Relaxed structures from a DFT study of GaAs (F-43m) with Si on 3.7% of the Ga sites (8.1×10²⁰ cm⁻³); periodic array of neutral dopants, at the undoped r2SCAN lattice

They can include metastable forms, forms that only their symmetry keeps from distorting, and reference structures, such as a clean host or a free molecule. Many lattices were held, and may come from another functional.

A doped cell (Ga26SiAs27), relaxed in r2SCAN on the undoped crystal's lattice:
{"group": "F-43m", "cell": {"a": 17.004}, "sites": [["As", "4c", 0.25, 0.25, 0.25], ["As", "16e", 0.0817, 0.0817, 0.9183], ["As", "16e", 0.0834, 0.0834, 0.5834], ["As", "24g", 0.0834, 0.25, 0.75], ["As", "48h", 0.0834, 0.0834, 0.2504], ["Ga", "16e", 0.1666, 0.1666, 0.6666], ["Ga", "16e", 0.1669, 0.1669, 0.3331], ["Ga", "24f", 0, 0, 0.3337], ["Ga", "48h", 0.0012, 0.1668, 0.1668], ["Si", "4a", 0, 0, 0]]}
